Computed properties of NiCO3 (Cm)

The starting structure is that of CuCO3 (Cm), with Cu replaced by Ni.

The geometry is from PBEsol (VASP, 520 eV cutoff) under symmetry constraints. Single-point runs followed with r2SCAN (VASP). Values from the machine-learned potential PET-OMat-S follow a separate relaxation.

Computing times, on virtual CPUs of a shared server
Method | k-points | One run
PBEsol (VASP) | 9×9×12 | 3.5 min on 4 CPUs
r2SCAN (VASP) | 9×9×12 | 6.1 min on 12 CPUs
PET-OMat-S | n/a | under 1 s on 1 CPU
One run is the wall time to compute the 5-atom cell from scratch, at fixed geometry with those k-points, plus any analysis of its bands, orbitals and charges, which differs between methods.

A machine-learned potential finds that this structure, once disturbed, distorts and gains at least 50 meV per atom. The formation energy's elemental references include diamond-cubic C. Bulk NiCO3 was computed with parallel spins. At its relaxed geometry under PBEsol, one antiparallel start ends within 15 meV per magnetic atom, so the true order is left open.

Property | Method and value
Band gap (eV) | PBEsol gives 0.08, r2SCAN gives 1.67
Formation energy (eV/atom) | PBEsol gives −0.975
Spin moment per atom (μB) | PBEsol gives 0.40, r2SCAN gives 0.40
Volume per atom (Å³) | PBEsol gives 10.99, PET-OMat-S gives 11.87

The PBEsol gap is so narrow that the bands may be crossed or inverted.

A sample of this composition has been made, with a cell that fits R-3c (Zhang and Reeder, 1999).

At 0 K, PET-OMat-S finds it unstable, with imaginary vibration at the zone centre (down to 103i cm⁻¹).

data_NiCO3
_symmetry_space_group_name_H-M 'Cm'
_symmetry_Int_Tables_number 8
_cell_length_a 7.535
_cell_length_b 4.804
_cell_length_c 3.069
_cell_angle_alpha 90
_cell_angle_beta 98.42
_cell_angle_gamma 90
loop_
_atom_site_label
_atom_site_fract_x
_atom_site_fract_y
_atom_site_fract_z
C1 0.0228 0 0.1049
O1 0.4422 0.2663 0.9771
O2 0.1609 0 0.3939
Ni1 0.422 0 0.4621

Ni has 5 O at 1.95 to 2.02 Å; C has 3 O at 1.26 to 1.31 Å.